Crystal record: Au3AgIn (P3m1)

The starting structure is that of Au3In2 (P-3m1), with 1/2 of the In replaced by Ag in one ordered arrangement.

Method
The geometry is from LDA (VASP, 450 eV cutoff) under symmetry constraints. Values from the machine-learned potential PET-OMat-S and PBE+D3 (GPAW) follow a separate relaxation.

Computing times, on virtual CPUs of a shared server
Method | k-points | One run
LDA (VASP) | 10×10×7 | not given
PBE+D3 (GPAW) | 10×10×7 | 2.3 min on 2 CPUs
LAK (VASP) | 10×10×7 | not given
PET-OMat-S | n/a | under 1 s on 1 CPU
One run is the wall time to compute the 5-atom cell from scratch, at fixed geometry with those k-points, plus any analysis of its bands, orbitals and charges, which differs between methods.

The density of states is a broadened average over interpolated bands, and can be 20% or more from the value at the Fermi level itself. The k-mesh alone can make changes of about 3% in the density of states, so its trend here is hardly resolved.

Structure
The crystal is trigonal (P3m1). Its primitive cell in extended XYZ format, in Å:
5
Lattice="-2.2379 3.8762 0 -2.2379 -3.8762 0 0 0 5.5575" pbc="T T T"
Ag 0 0 3.654
In -2.238 1.292 1.98
Au 0 0 0.926
Au -2.238 1.292 4.656
Au -2.238 -1.292 5.457

Properties
Property | Method and value
Formation energy (eV/atom) | LDA gives −0.045, PET-OMat-S gives −0.084, PBE+D3 gives −0.026
Volume per atom (Å³) | LDA gives 19.28, PET-OMat-S gives 21.03, PBE+D3 gives 20.39
Density of states at E_F (states/eV per atom) | LDA gives 0.32, PBE+D3 gives 0.33
Highest phonon at Γ (cm⁻¹) | PET-OMat-S gives 141

It has no band gap in LDA. Local-orbital LDA in the program SIESTA disagrees on the highest TO phonon at Γ, giving 184 cm⁻¹.

Stability
At 0 K, local-orbital LDA in the program SIESTA finds no imaginary vibration at the zone centre, though PET-OMat-S finds almost no stiffness against one strain.